TaAu5 (Cmmm)

TaAu5 was derived from TaRh5 (Cmmm) by replacing Rh by Au.

The geometry is from r2SCAN (our DFT code, 500 eV cutoff) under symmetry constraints. Values from the hybrid HSE06 (our DFT code), PBEsol (our DFT code) and the machine-learned potential MACE-MPA-0 follow a separate relaxation.

Computing times, on virtual CPUs of a shared AMD EPYC server
Method | k-points | One run
r2SCAN (our DFT code) | 10×10×9 | 83 s on 1 CPU
r2SCAN (VASP) | 10×10×9 | not given
PBEsol (our DFT code) | 10×10×9 | 59 s on 1 CPU
r2SCAN+rVV10 (our DFT code) | 10×10×9 | 47 s on 1 CPU
HSE06 (our DFT code) | 8×8×7 | 35 s on 8 CPUs
MACE-MPA-0 | n/a | under 1 s on 1 CPU
One run is the wall time to compute the 6-atom cell from scratch, at fixed geometry with those k-points, plus any analysis of its bands, orbitals and charges, which differs between methods.

HSE06 tends to make a metal's bands too wide and its moments too large, so a GGA is often nearer to measurement. The density of states is a broadened average over interpolated bands, and can be 20% or more from the value at the Fermi level itself.

Property | r2SCAN | HSE06 | PBEsol | MACE-MPA-0
Formation energy (eV/atom) | 0.072 | 0.095 | 0.038 | 0.062
Volume per atom (Å³) | 17.56 | 17.54 | 17.11 | 17.96
Bulk modulus (GPa) | n/a | 165 | 185 | 151
Density of states at E_F (states/eV per atom) | 0.66 | 0.48 | 0.73 | n/a
Shear modulus (GPa) | n/a | 32 | 36 | 28
Debye temperature from elasticity (K) | n/a | 170 | 180 | 160
Highest phonon at Γ (cm⁻¹) | 141 | 143 | 148 | 129

It has no band gap in r2SCAN, and the states at the Fermi level are mainly Ta d and Au d. It has none in HSE06 either.

At 0 K, r2SCAN finds no imaginary vibration at the zone centre. In r2SCAN it is unstable against its elements.

The crystal is orthorhombic, Cmmm (No. 65), with a = 4.407 Å, b = 11.996 Å, c = 3.986 Å. Its sites are Au 2c (0, 1/2, 1/2), 4i (0, 0.3370, 0), 4j (0, 0.1622, 1/2); Ta 2a (0, 0, 0).